Relaxed structures: MnFePd6

Biaxial strain was applied to MnFePd6 in the (001) plane. Positive strain is tensile. The atoms and the rest of the lattice relaxed, so that the only stress is the imposed one.

MnFePd6 (Fm-3m), -1.5% biaxial strain in the (001) plane, spin-polarized, relaxed in PBEsol (Quantum ESPRESSO):
{"group": "I4/mmm", "cell": {"a": 5.355, "c": 7.837}, "sites": [["Fe", "2b", 0, 0, 0.5], ["Mn", "2a", 0, 0, 0], ["Pd", "4c", 0, 0.5, 0], ["Pd", "8f", 0.25, 0.25, 0.25]]}

MnFePd6 (Fm-3m), +1.5% biaxial strain in the (001) plane, spin-polarized, relaxed in PBEsol (Quantum ESPRESSO):
{"group": "I4/mmm", "cell": {"a": 5.518, "c": 7.538}, "sites": [["Fe", "2b", 0, 0, 0.5], ["Mn", "2a", 0, 0, 0], ["Pd", "4c", 0, 0.5, 0], ["Pd", "8f", 0.25, 0.25, 0.25]]}

MnFePd6 (Fm-3m), +3% biaxial strain in the (001) plane, spin-polarized, relaxed in PBEsol (Quantum ESPRESSO):
{"group": "I4/mmm", "cell": {"a": 5.6, "c": 7.388}, "sites": [["Fe", "2b", 0, 0, 0.5], ["Mn", "2a", 0, 0, 0], ["Pd", "4c", 0, 0.5, 0], ["Pd", "8f", 0.25, 0.25, 0.25]]}

MnFePd6 (Fm-3m), +3% biaxial strain in the (001) plane, other dimensions held, spin-polarized, relaxed in PBEsol (Quantum ESPRESSO):
{"group": "I4/mmm", "cell": {"a": 5.6, "c": 7.689}, "sites": [["Fe", "2b", 0, 0, 0.5], ["Mn", "2a", 0, 0, 0], ["Pd", "4c", 0, 0.5, 0], ["Pd", "8f", 0.25, 0.25, 0.25]]}
